Relaxed structures: Ge3Si

A uniaxial stress strained Ge3Si along [0001]. Positive strain is tensile. The atoms and the rest of the lattice relaxed, so that the only stress is the imposed one.

Ge3Si (P3m1), relaxed in PBEsol (VASP):
{"group": "P3m1", "cell": {"a": 3.947, "c": 6.508}, "sites": [["Ge", "1b", "1/3", "2/3", 0.5674], ["Ge", "1c", "2/3", "1/3", 0.0583], ["Ge", "1c", "2/3", "1/3", 0.4367], ["Si", "1b", "1/3", "2/3", 0.9377]]}

Ge3Si (P3m1), -0.5% uniaxial strain along [0001], relaxed in PBEsol (VASP):
{"group": "P3m1", "cell": {"a": 3.95, "c": 6.476}, "sites": [["Ge", "1b", "1/3", "2/3", 0.567], ["Ge", "1c", "2/3", "1/3", 0.0579], ["Ge", "1c", "2/3", "1/3", 0.437], ["Si", "1b", "1/3", "2/3", 0.9381]]}

Ge3Si (P3m1), -1% uniaxial strain along [0001], relaxed in PBEsol (VASP):
{"group": "P3m1", "cell": {"a": 3.953, "c": 6.443}, "sites": [["Ge", "1b", "1/3", "2/3", 0.5667], ["Ge", "1c", "2/3", "1/3", 0.0575], ["Ge", "1c", "2/3", "1/3", 0.4373], ["Si", "1b", "1/3", "2/3", 0.9385]]}

Ge3Si (P3m1), -1.5% uniaxial strain along [0001], relaxed in PBEsol (VASP):
{"group": "P3m1", "cell": {"a": 3.956, "c": 6.411}, "sites": [["Ge", "1b", "1/3", "2/3", 0.5663], ["Ge", "1c", "2/3", "1/3", 0.0571], ["Ge", "1c", "2/3", "1/3", 0.4377], ["Si", "1b", "1/3", "2/3", 0.9389]]}

Ge3Si (P3m1), -1.5% uniaxial strain along [0001], other dimensions held, relaxed in PBEsol (VASP):
{"group": "P3m1", "cell": {"a": 3.947, "c": 6.411}, "sites": [["Ge", "1b", "1/3", "2/3", 0.5664], ["Ge", "1c", "2/3", "1/3", 0.0572], ["Ge", "1c", "2/3", "1/3", 0.4375], ["Si", "1b", "1/3", "2/3", 0.9388]]}
